Relaxed structures: Sr2CuO2Br

In Sr2CuO2Br, one Br atom in 4 was replaced by Te or I. All runs used one cell of 24 atoms, in which the atoms and the lattice relaxed.

Sr2CuO2Br (R-3m), relaxed in r2SCAN+D3(BJ)-ATM:
{"group": "R-3m", "cell": {"a": 4.027, "c": 28.205}, "sites": [["Br", "3b", 0, 0, 0.5], ["Cu", "3a", 0, 0, 0], ["O", "6c", 0, 0, 0.0635], ["Sr", "6c", 0, 0, 0.2473]]}

Te substituting for Br in Sr2CuO2Br (R-3m), 1 in 4, spin-polarized, relaxed in r2SCAN:
{"group": "R-3m", "cell": {"a": 8.106, "c": 28.803}, "sites": [["Br", "9d", 0, 0.5, 0.5], ["Cu", "3a", 0, 0, 0], ["Cu", "9e", 0, 0.5, 0], ["O", "6c", 0, 0, 0.062], ["O", "18h", 0.0048, 0.5024, 0.9382], ["Sr", "6c", 0, 0, 0.2456], ["Sr", "18h", 0.0018, 0.5009, 0.2475], ["Te", "3b", 0, 0, 0.5]]}

Te substituting for Br in Sr2CuO2Br (R-3m), 1 in 4, spin-polarized, relaxed in PBEsol:
{"group": "R-3m", "cell": {"a": 8.025, "c": 28.564}, "sites": [["Br", "9e", 0, 0.5, 0], ["Cu", "3b", 0, 0, 0.5], ["Cu", "9d", 0, 0.5, 0.5], ["O", "6c", 0, 0, 0.4377], ["O", "18h", 0.0044, 0.5022, 0.4378], ["Sr", "6c", 0, 0, 0.2546], ["Sr", "18h", 0.0017, 0.5008, 0.7473], ["Te", "3a", 0, 0, 0]]}

Te substituting for Br in Sr2CuO2Br (R-3m), 1 in 4, spin-polarized, relaxed in r2SCAN+D3(BJ)-ATM:
{"group": "R-3m", "cell": {"a": 8.071, "c": 28.703}, "sites": [["Br", "9d", 0, 0.5, 0.5], ["Cu", "3a", 0, 0, 0], ["Cu", "9e", 0, 0.5, 0], ["O", "6c", 0, 0, 0.0621], ["O", "18h", 0.0048, 0.5024, 0.9381], ["Sr", "6c", 0, 0, 0.2453], ["Sr", "18h", 0.0016, 0.5008, 0.2474], ["Te", "3b", 0, 0, 0.5]]}

I substituting for Br in Sr2CuO2Br (R-3m), 1 in 4, relaxed in r2SCAN:
{"group": "R-3m", "cell": {"a": 8.117, "c": 28.684}, "sites": [["Br", "9e", 0, 0.5, 0], ["Cu", "3b", 0, 0, 0.5], ["Cu", "9d", 0, 0.5, 0.5], ["I", "3a", 0, 0, 0], ["O", "6c", 0, 0, 0.4376], ["O", "18h", 0.0015, 0.5007, 0.4374], ["Sr", "6c", 0, 0, 0.2531], ["Sr", "18h", 0.0019, 0.501, 0.2505]]}

I substituting for Br in Sr2CuO2Br (R-3m), 1 in 4, relaxed in PBEsol:
{"group": "R-3m", "cell": {"a": 8.04, "c": 28.438}, "sites": [["Br", "9e", 0, 0.5, 0], ["Cu", "3b", 0, 0, 0.5], ["Cu", "9d", 0, 0.5, 0.5], ["I", "3a", 0, 0, 0], ["O", "6c", 0, 0, 0.4372], ["O", "18h", 0.0014, 0.5007, 0.4371], ["Sr", "6c", 0, 0, 0.2534], ["Sr", "18h", 0.0019, 0.5009, 0.2508]]}

I substituting for Br in Sr2CuO2Br (R-3m), 1 in 4, relaxed in r2SCAN+D3(BJ)-ATM:
{"group": "R-3m", "cell": {"a": 8.084, "c": 28.565}, "sites": [["Br", "9e", 0, 0.5, 0], ["Cu", "3b", 0, 0, 0.5], ["Cu", "9d", 0, 0.5, 0.5], ["I", "3a", 0, 0, 0], ["O", "6c", 0, 0, 0.4374], ["O", "18h", 0.0015, 0.5008, 0.4373], ["Sr", "6c", 0, 0, 0.2533], ["Sr", "18h", 0.002, 0.501, 0.2507]]}
